Relaxed structures: Ca2NBr

Films of Ca2NBr with (11-20) faces were cut to different thicknesses. Each has the bulk's composition, and bare surfaces. Indices refer to the conventional cell of the ordered crystal (R-3m). The in-plane lattice was held at the bulk's, and all atoms relaxed.

The (11-20) surface of Ca2NBr (R-3m), 3.7 Å film, relaxed in PBEsol (Quantum ESPRESSO):
8
Lattice="7.1323 -0.0004 0 -1.8816 6.0603 0 0 0 14.8342" pbc="T T F"
Br -0.941 3.03 6.167
Ca 1.798 1.24 6.668
Ca 3.453 4.819 6.668
N 3.566 0 7.227
N 2.625 3.03 7.607
Ca 4.394 1.789 8.166
Ca 0.857 4.271 8.166
Br 0 0 8.668

The (11-20) surface of Ca2NBr (R-3m), 5.5 Å film, relaxed in PBEsol (Quantum ESPRESSO):
12
Lattice="7.1323 -0.0004 0 -1.8816 6.0603 0 0 0 16.6684" pbc="T T F"
Br -0.941 3.03 6.192
Ca 1.934 1.427 6.595
Ca 3.316 4.633 6.595
N 3.566 0 6.804
Br 0 0 8.334
Ca 4.515 1.478 8.334
N 2.625 3.03 8.334
Ca 0.736 4.582 8.334
N 3.566 0 9.864
Ca 1.934 1.427 10.074
Ca 3.316 4.633 10.074
Br -0.941 3.03 10.477

The (11-20) surface of Ca2NBr (R-3m), 7.3 Å film, relaxed in PBEsol (Quantum ESPRESSO):
16
Lattice="7.1323 -0.0004 0 -1.8816 6.0603 0 0 0 18.5026" pbc="T T F"
Br -0.941 3.03 6.195
Ca 1.913 1.426 6.568
Ca 3.337 4.634 6.568
N 3.566 0 6.959
N 2.625 3.03 8.062
Br 0 0 8.231
Ca 4.445 1.514 8.324
Ca 0.806 4.546 8.324
Ca 1.746 1.516 10.179
Ca 3.504 4.544 10.179
Br -0.941 3.03 10.272
N 3.566 0 10.441
N 2.625 3.03 11.543
Ca 4.278 1.604 11.935
Ca 0.973 4.456 11.935
Br 0 0 12.308
